Relaxed structures: InB5P3As3

One point defect at a time was put into InB5P3As3: B vacancy (site 2 of 5); In-on-As antisite (next to 2 B); As vacancy (next to 4 B). The perfect cell has 36 atoms. Its lattice was held, and the atoms relaxed.

A neutral B vacancy (site 2 of 5) in InB5P3As3 (Cm), 36-atom cell, relaxed in r2SCAN:
35
Lattice="5.6874 -5.0441 -0.0166 -5.6874 -5.0441 0.0166 4.1615 0 -9.1635" pbc="T T T"
B -1.443 -5.044 -9.102
As 2.248 -6.775 -8.781
As 7.822 -5.044 -8.758
As 2.248 -3.313 -8.781
B 7.268 -6.74 -7.737
B 7.268 -3.349 -7.737
P 5.318 -6.759 -7.386
P 5.318 -3.329 -7.386
P -0.475 -5.044 -7.283
As 2.461 -5.044 -7.014
B 4.645 -5.044 -6.586
B 4.717 -8.408 -6.309
B 4.717 -1.68 -6.309
As 2.712 -8.265 -6.053
As 2.712 -1.823 -6.053
In 2.13 -6.411 -4.46
In 7.697 -5.044 -4.47
In 2.13 -3.677 -4.46
As -0.348 -6.735 -4.056
As 5.199 -5.044 -4.135
As -0.348 -3.353 -4.056
B 5.057 -6.719 -2.814
B -0.641 -5.044 -2.818
B 5.057 -3.369 -2.814
P -2.514 -5.044 -2.281
P 3.182 -6.75 -2.223
P 3.182 -3.338 -2.223
B -3.105 -6.668 -1.35
B 2.579 -5.044 -1.345
B -3.105 -3.421 -1.35
P 0.593 -8.449 -1.08
P 0.582 -5.044 -1.092
P 0.593 -1.639 -1.08
B 0.163 -6.777 -0.043
B 0.163 -3.311 -0.043

A neutral B vacancy (site 2 of 5) in InB5P3As3 (Cm), 36-atom cell, relaxed in PBEsol:
35
Lattice="5.6621 -5.015 -0.0186 -5.6621 -5.015 0.0186 4.1466 0 -9.1139" pbc="T T T"
B -1.43 -5.015 -9.056
As 2.235 -6.725 -8.734
As 7.795 -5.015 -8.715
As 2.235 -3.305 -8.734
B 7.232 -6.702 -7.703
B 7.232 -3.328 -7.703
P 5.294 -6.716 -7.341
P -0.45 -5.015 -7.25
P 5.294 -3.314 -7.341
As 2.461 -5.015 -6.939
B 4.637 -5.015 -6.497
B 4.719 -8.359 -6.272
B 4.719 -1.671 -6.272
As 2.713 -8.22 -6.033
As 2.713 -1.81 -6.033
In 2.121 -6.382 -4.426
In 7.655 -5.015 -4.446
In 2.121 -3.648 -4.426
As 5.152 -5.015 -4.14
As -0.358 -6.696 -4.046
As -0.358 -3.334 -4.046
B 5.038 -6.68 -2.807
B -0.631 -5.015 -2.804
B 5.038 -3.35 -2.807
P -2.5 -5.015 -2.268
P 3.172 -6.713 -2.201
P 3.172 -3.317 -2.201
B -3.098 -6.629 -1.345
B 2.563 -5.015 -1.343
B -3.098 -3.401 -1.345
P 0.586 -8.401 -1.082
P 0.576 -5.015 -1.089
P 0.586 -1.629 -1.082
B 0.159 -6.734 -0.042
B 0.159 -3.296 -0.042

A neutral In-on-As antisite (next to 2 B) in InB5P3As3 (Cm), 36-atom cell, relaxed in r2SCAN:
36
Lattice="5.6874 -5.0441 -0.0166 -5.6874 -5.0441 0.0166 4.1615 0 -9.1635" pbc="T T T"
As 2.087 -6.699 -8.882
As 2.087 -3.389 -8.882
As 7.812 -5.044 -8.788
B 1.382 -5.044 -7.926
B 1.586 -8.35 -7.797
B 1.586 -1.738 -7.797
P -0.461 -5.044 -7.369
P 5.38 -6.716 -7.346
P 5.38 -3.372 -7.346
In 2.891 -5.044 -6.436
B 4.758 -8.375 -6.34
B 5.031 -5.044 -6.298
B 4.758 -1.713 -6.34
As 2.733 -8.199 -6.139
As 2.733 -1.889 -6.139
In -3.541 -5.044 -4.54
In 2.014 -6.487 -4.36
In 2.014 -3.602 -4.36
As -0.429 -6.742 -4.058
As 5.389 -5.044 -4.056
As -0.429 -3.346 -4.058
B 5.043 -6.719 -2.812
B -0.667 -5.044 -2.801
B 5.043 -3.369 -2.812
P 3.16 -6.713 -2.27
P -2.555 -5.044 -2.321
P 3.16 -3.376 -2.27
B 2.534 -8.4 -1.459
B 2.534 -1.688 -1.459
B 2.558 -5.044 -1.358
P 0.547 -8.397 -1.085
P 0.563 -5.044 -1.081
P 0.547 -1.691 -1.085
B 0.097 -6.703 -0.007
B -5.638 -5.044 0.009
B 0.097 -3.385 -0.007

A neutral In-on-As antisite (next to 2 B) in InB5P3As3 (Cm), 36-atom cell, relaxed in PBEsol:
36
Lattice="5.6621 -5.015 -0.0186 -5.6621 -5.015 0.0186 4.1466 0 -9.1139" pbc="T T T"
As 2.088 -6.66 -8.839
As 2.088 -3.37 -8.839
As 7.785 -5.015 -8.744
B 1.375 -5.015 -7.885
B 7.243 -6.743 -7.779
B 7.243 -3.287 -7.779
P 5.359 -6.679 -7.306
P -0.458 -5.015 -7.322
P 5.359 -3.351 -7.306
In 2.891 -5.015 -6.407
B 4.751 -8.329 -6.296
B 4.751 -1.701 -6.296
B 5.028 -5.015 -6.247
As 2.728 -8.145 -6.115
As 2.728 -1.885 -6.115
In -3.522 -5.015 -4.514
In 1.998 -6.451 -4.335
In 1.998 -3.579 -4.335
As -0.448 -6.702 -4.041
As 5.357 -5.015 -4.037
As -0.448 -3.328 -4.041
B 5.025 -6.68 -2.795
B -0.657 -5.015 -2.78
B 5.025 -3.35 -2.795
P 3.149 -6.673 -2.253
P -2.541 -5.015 -2.302
P 3.149 -3.357 -2.253
B 2.516 -8.353 -1.459
B 2.516 -1.677 -1.459
B 2.541 -5.015 -1.354
P 0.545 -8.348 -1.079
P 0.562 -5.015 -1.076
P 0.545 -1.682 -1.079
B 0.099 -6.664 -0.001
B -5.61 -5.015 0.01
B 0.099 -3.366 -0.001

A neutral As vacancy (next to 4 B) in InB5P3As3 (Cm), 36-atom cell, relaxed in r2SCAN:
35
Lattice="5.6874 -5.0441 -0.0166 -5.6874 -5.0441 0.0166 4.1615 0 -9.1635" pbc="T T T"
As 2.125 -6.728 -8.828
As 2.125 -3.36 -8.828
B 7.161 -6.857 -7.781
B 7.161 -3.231 -7.781
B 1.597 -5.044 -7.74
P 5.291 -6.721 -7.382
P -0.34 -5.044 -7.357
P 5.291 -3.367 -7.382
B 4.742 -8.404 -6.383
B 4.742 -1.684 -6.383
As 2.714 -8.501 -6.325
B 4.772 -5.044 -6.338
As 2.714 -1.587 -6.325
As 2.76 -5.044 -6.106
In -3.621 -5.044 -4.455
In 2.112 -6.821 -4.439
In 2.112 -3.268 -4.439
As -0.39 -6.744 -4.073
As 5.299 -5.044 -4.074
As -0.39 -3.344 -4.073
B 5.044 -6.706 -2.795
B -0.653 -5.044 -2.823
B 5.044 -3.382 -2.795
P -2.539 -5.044 -2.301
P 3.17 -6.688 -2.21
P 3.17 -3.4 -2.21
B 2.442 -5.044 -1.513
B -3.126 -6.725 -1.401
B -3.126 -3.364 -1.401
P 0.57 -8.425 -1.07
P 0.539 -5.044 -1.093
P 0.57 -1.663 -1.07
B 0.083 -6.731 -0.011
B -5.275 -5.044 -0.017
B 0.083 -3.357 -0.011

A neutral As vacancy (next to 4 B) in InB5P3As3 (Cm), 36-atom cell, relaxed in PBEsol:
35
Lattice="5.6621 -5.015 -0.0186 -5.6621 -5.015 0.0186 4.1466 0 -9.1139" pbc="T T T"
As 2.121 -6.689 -8.782
As 2.121 -3.341 -8.782
B 7.131 -6.772 -7.787
B 7.131 -3.258 -7.787
B 1.593 -5.015 -7.698
P 5.268 -6.677 -7.349
P -0.328 -5.015 -7.309
P 5.268 -3.353 -7.349
As 2.716 -8.467 -6.321
B 4.744 -8.356 -6.342
B 4.761 -5.015 -6.301
B 4.744 -1.674 -6.342
As 2.716 -1.563 -6.321
As 2.75 -5.015 -6.067
In 2.1 -6.804 -4.404
In -3.614 -5.015 -4.42
In 2.1 -3.226 -4.404
As -0.407 -6.708 -4.056
As 5.252 -5.015 -4.055
As -0.407 -3.322 -4.056
B 5.025 -6.67 -2.771
B -0.635 -5.015 -2.804
B 5.025 -3.36 -2.771
P -2.518 -5.015 -2.281
P 3.161 -6.65 -2.179
P 3.161 -3.38 -2.179
B -3.118 -6.68 -1.395
B 2.445 -5.015 -1.449
B -3.118 -3.35 -1.395
P 0.563 -8.371 -1.068
P 0.532 -5.015 -1.082
P 0.563 -1.659 -1.068
B 0.079 -6.691 -0.01
B -5.254 -5.015 -0.01
B 0.079 -3.339 -0.01
